Relaxed structures: MgGeN2

In MgGeN2, one N atom in 32 (next to 1 Ge) was replaced by C or O. All runs used one cell of 64 atoms, in which the atoms and the lattice relaxed.

C substituting for N (next to 1 Ge) in MgGeN2 (R3m), 1 in 32, spin-polarized, relaxed in PBE:
{"group": "R3m", "cell": {"a": 12.953, "c": 16.384}, "sites": [["C", "3a", 0, 0, 0.133], ["Ge", "3a", 0, 0, 0.2456], ["Ge", "9b", 0.0004, 0.5002, 0.241], ["Ge", "9b", 0.0835, 0.167, 0.9075], ["Ge", "9b", 0.1667, 0.0833, 0.575], ["Ge", "18c", 0.0001, 0.2497, 0.2421], ["Mg", "3a", 0, 0, 0.754], ["Mg", "9b", 0, 0.5, 0.7543], ["Mg", "9b", 0.0833, 0.1666, 0.4217], ["Mg", "9b", 0.1728, 0.0864, 0.0839], ["Mg", "18c", 0.0839, 0.4167, 0.4205], ["N", "3a", 0, 0, 0.6217], ["N", "9b", 0.0002, 0.5001, 0.1326], ["N", "9b", 0.0835, 0.1669, 0.7991], ["N", "9b", 0.0844, 0.1688, 0.2903], ["N", "9b", 0.1667, 0.3334, 0.955], ["N", "9b", 0.1669, 0.0834, 0.4666], ["N", "9b", 0.1676, 0.0838, 0.9534], ["N", "18c", 0.0002, 0.2504, 0.1333], ["N", "18c", 0.0003, 0.2503, 0.6215]]}

O substituting for N (next to 1 Ge) in MgGeN2 (R3m), 1 in 32, relaxed in PBE:
{"group": "R3m", "cell": {"a": 12.988, "c": 16.29}, "sites": [["Ge", "3a", 0, 0, 0.2496], ["Ge", "9b", 0.0831, 0.1662, 0.908], ["Ge", "9b", 0.1666, 0.0833, 0.5749], ["Ge", "9b", 0.1668, 0.3335, 0.5753], ["Ge", "18c", 0.0828, 0.4152, 0.9082], ["Mg", "3a", 0, 0, 0.7539], ["Mg", "9b", 0.0835, 0.167, 0.4214], ["Mg", "9b", 0.167, 0.334, 0.0871], ["Mg", "9b", 0.1675, 0.0838, 0.0868], ["Mg", "18c", 0.0004, 0.2506, 0.7541], ["N", "3a", 0, 0, 0.6213], ["N", "9b", 0.0009, 0.5004, 0.6213], ["N", "9b", 0.0828, 0.1656, 0.2871], ["N", "9b", 0.0835, 0.167, 0.799], ["N", "9b", 0.1651, 0.0825, 0.9554], ["N", "9b", 0.1668, 0.0834, 0.4656], ["N", "9b", 0.1669, 0.3338, 0.4661], ["N", "18c", 0.0001, 0.2505, 0.6214], ["N", "18c", 0.0004, 0.2482, 0.1323], ["O", "3a", 0, 0, 0.1357]]}
